Relaxed structures: MnPTe3

In a sheet of MnPTe3, one P atom in 6 was replaced by Be, Si or Ge. All runs used one cell of 30 atoms, in which the atoms and the in-plane lattice relaxed.

Be substituting for P in a sheet of MnPTe3, 1 in 6, spin-polarized, relaxed in PBE:
30
Lattice="10.1805 5.8773 0 -10.1801 5.878 0 0 0 16.7517" pbc="T T F"
Te 1.316 2.279 6.655
Te -2.19 3.793 6.736
Te 4.55 3.875 6.659
Te -5.801 5.878 6.736
Te 1.081 5.878 6.659
Te 7.548 5.877 6.655
Te 4.55 7.88 6.659
Te -2.189 7.963 6.736
Te 1.316 9.476 6.655
P 0 0 6.867
Be 3.394 5.877 7.237
P -3.393 5.878 7.396
Mn 3.429 2.063 8.39
Mn 6.679 3.94 8.39
Mn 0.073 4.001 8.39
Mn 0.073 7.754 8.39
Mn 6.68 7.815 8.39
Mn 3.429 9.692 8.39
P 0 0 9.11
P 3.394 5.877 9.343
P -3.393 5.878 9.658
Te -1.171 2.028 9.979
Te -7.838 5.878 9.979
Te -1.171 9.727 9.979
Te -4.647 3.707 10.167
Te 2.224 3.851 10.245
Te -0.886 5.878 10.167
Te 5.733 5.877 10.245
Te 2.224 7.904 10.245
Te -4.647 8.049 10.167

Si substituting for P in a sheet of MnPTe3, 1 in 6, spin-polarized, relaxed in PBE:
30
Lattice="10.2356 5.909 0 -10.2352 5.9098 0 0 0 16.7517" pbc="T T F"
Te 1.221 2.115 6.597
Te -2.205 3.82 6.641
Te 4.614 3.828 6.559
Te -5.825 5.91 6.641
Te 1.009 5.909 6.559
Te 7.793 5.909 6.597
Te -2.205 7.999 6.641
Te 4.614 7.991 6.559
Te 1.222 9.703 6.597
P 0 0 7.227
P -3.412 5.91 7.31
Si 3.412 5.909 7.273
Mn 3.414 1.997 8.364
Mn 0.023 3.955 8.364
Mn 6.799 3.951 8.364
Mn 0.023 7.863 8.364
Mn 6.799 7.867 8.364
Mn 3.415 9.822 8.364
P 0 0 9.485
P -3.412 5.91 9.569
P 3.412 5.909 9.556
Te -1.218 2.11 10.108
Te -4.643 3.777 10.141
Te -7.799 5.91 10.108
Te -0.949 5.909 10.141
Te -4.643 8.042 10.141
Te -1.218 9.709 10.108
Te 2.191 3.795 10.179
Te 5.853 5.909 10.179
Te 2.191 8.023 10.179

Ge substituting for P in a sheet of MnPTe3, 1 in 6, spin-polarized, relaxed in PBE:
30
Lattice="10.2504 5.9176 0 -10.25 5.9183 0 0 0 16.7517" pbc="T T F"
Te 4.673 3.742 6.542
Te 0.905 5.918 6.542
Te 4.673 8.094 6.542
Te 1.229 2.129 6.611
Te 7.792 5.918 6.611
Te 1.229 9.707 6.611
Te -2.206 3.821 6.652
Te -5.838 5.918 6.652
Te -2.206 8.015 6.652
P 0 0 7.207
Ge 3.417 5.918 7.177
P -3.417 5.918 7.309
Mn 3.423 2.002 8.373
Mn 0.023 3.966 8.373
Mn 6.805 3.954 8.373
Mn 0.023 7.87 8.373
Mn 6.805 7.881 8.373
Mn 3.423 9.833 8.373
P 0 0 9.464
P -3.417 5.918 9.569
P 3.417 5.918 9.554
Te -1.214 2.103 10.108
Te -7.822 5.918 10.108
Te -1.214 9.733 10.108
Te -4.644 3.792 10.155
Te 2.2 3.81 10.184
Te -0.961 5.918 10.155
Te 5.851 5.918 10.184
Te -4.644 8.044 10.155
Te 2.2 8.026 10.184
